Relaxed structures: Cu2NiSn

Films of Cu2NiSn with (001) faces were cut to different thicknesses. Each has the bulk's composition, and bare surfaces. Indices refer to the conventional cell of the ordered crystal (Cmcm). On the hexagonal axes of the simpler crystal in which Ni and Cu aren't told apart, (001) is of the type {0001}. The in-plane lattice was held at the bulk's, and all atoms relaxed.

Cu2NiSn (Cmcm), relaxed in AM05 (SIESTA):
{"group": "Cmcm", "cell": {"a": 5.296, "b": 9.492, "c": 4.251}, "sites": [["Cu", "8g", 0.2341, 0.0729, 0.75], ["Ni", "4c", 0, 0.1649, 0.25], ["Sn", "4c", 0, 0.327, 0.75]]}

The (001) surface of Cu2NiSn (Cmcm), 4.3 Å film, relaxed in AM05 (SIESTA):
8
Lattice="5.4342 0.0017 0 -2.5803 4.6227 0 0 0 15.1652" pbc="T T F"
Sn 0.114 3.095 6.193
Cu 4.178 0.802 6.565
Cu 2.876 3.135 6.565
Ni 1.497 0.835 6.786
Ni 1.357 3.789 8.379
Cu -0.022 1.489 8.6
Cu -1.324 3.822 8.6
Sn 2.74 1.529 8.972

The (001) surface of Cu2NiSn (Cmcm), 6.5 Å film, relaxed in AM05 (SIESTA):
12
Lattice="5.4342 0.0017 0 -2.5803 4.6227 0 0 0 17.3304" pbc="T T F"
Sn 0.141 3.11 6.314
Ni 1.381 0.771 6.648
Cu 4.202 0.766 6.572
Cu 2.858 3.174 6.572
Cu 0.007 1.475 8.665
Sn 2.726 1.522 8.665
Ni 1.435 3.833 8.665
Cu -1.321 3.854 8.665
Ni 1.381 0.771 10.682
Cu 4.202 0.766 10.758
Cu 2.858 3.174 10.758
Sn 0.141 3.11 11.017

The (001) surface of Cu2NiSn (Cmcm), 8.7 Å film, relaxed in AM05 (SIESTA):
16
Lattice="5.4342 0.0017 0 -2.5803 4.6227 0 0 0 19.4956" pbc="T T F"
Sn 0.12 3.099 6.303
Cu 4.179 0.777 6.586
Cu 2.856 3.149 6.586
Ni 1.418 0.791 6.682
Ni 1.447 3.839 8.59
Cu -0.008 1.426 8.666
Sn 2.706 1.51 8.75
Cu -1.371 3.867 8.666
Sn 0.148 3.114 10.746
Cu 4.224 0.757 10.83
Cu 2.862 3.198 10.83
Ni 1.407 0.785 10.906
Ni 1.436 3.833 12.814
Cu -0.002 1.475 12.909
Cu -1.326 3.847 12.909
Sn 2.733 1.526 13.193
